Orthorhombic HoNi2Ge from first principles

The starting structure is that of SmPd2Ge (Pnma), with Sm replaced by Ho, and Pd replaced by Ni.

Method
VASP relaxed the atoms and the lattice in PBE, with PBE PAW potentials (Ni_pv, Ge_d, Ho_3), a 520 eV cutoff, Gaussian smearing of 0.1 eV and 4×4×5 k-points along the computed cell's own vectors. The spins are collinear and spin–orbit coupling is left out, so no moment has an orbital part. An atom's moment is the part within a sphere round it, so the atoms' moments needn't add up to the cell's.

Computing times, on virtual CPUs of a shared server
Method | k-points | Work | Runs | Total CPU time
PBE (VASP) | 4×4×5 | 1 cell of 16 atoms, relaxed | 5 | 3.8 h
A total includes any relaxation, mostly from another method's geometry, and further runs for band edges, spin states, other properties or references, whose cells and meshes can differ.

The 4f electrons of Ho are frozen in the core, as in Ho³⁺, so no computed moment includes theirs. By Hund's rules the free ion has 10 μB, from spin and orbit together, and a crystal's field can lower that. The PBE formation energy is against the pure elements, each relaxed by the same method, and has no fitted corrections. In a test on known compounds, such values lay typically 0.05 eV per atom from measured enthalpies, and over 0.18 in one case of ten. It doesn't show whether the crystal is stable against other compounds.

Structure
The crystal is orthorhombic (Pnma). Its 16-atom cell in JSON:
{"lattice_angstrom": [[7.0864, 0.0, 0.0], [0.0, 6.5006, 0.0], [0.0, 0.0, 5.4755]], "species": ["Ni", "Ni", "Ni", "Ni", "Ni", "Ni", "Ni", "Ni", "Ge", "Ge", "Ge", "Ge", "Ho", "Ho", "Ho", "Ho"], "fractional": [[0.8254, 0.5568, 0.9168], [0.3254, 0.9432, 0.5832], [0.1746, 0.0568, 0.0832], [0.6746, 0.4432, 0.4168], [0.1746, 0.4432, 0.0832], [0.6746, 0.0568, 0.4168], [0.8254, 0.9432, 0.9168], [0.3254, 0.5568, 0.5832], [0.6231, 0.75, 0.653], [0.1231, 0.75, 0.847], [0.3769, 0.25, 0.347], [0.8769, 0.25, 0.153], [0.97, 0.75, 0.3464], [0.47, 0.75, 0.1536], [0.03, 0.25, 0.6536], [0.53, 0.25, 0.8464]]}

Spin moments in μB, without the 4f electrons of Ho, in the same order of atoms:
PBE: 0.00 0.00 0.00 0.00 0.00 0.00 0.00 0.00 0.00 0.00 0.00 0.00 0.00 0.00 0.00 0.00

Results
Net spin moment of the 16-atom cell, without the 4f electrons of Ho: PBE gives 0.00 μB
Formation energy: PBE gives −0.635 eV/atom
Volume: PBE gives 15.76 Å³ per atom

In PBE the state given has no atom with a moment of 0.1 μB or more, and no gap or one of under 0.1 eV. Its spins started with sizes of 1.5 μB on Ni. The crystal was first relaxed from a start with parallel spins, and two other patterns of signs were then tried at that geometry. Both ended with much the same moments as the first. An order that wasn't tried may lie lower. The relaxation kept the symmetry of the atoms and their starting spins. Any distortions of under 0.02 Å were then averaged out.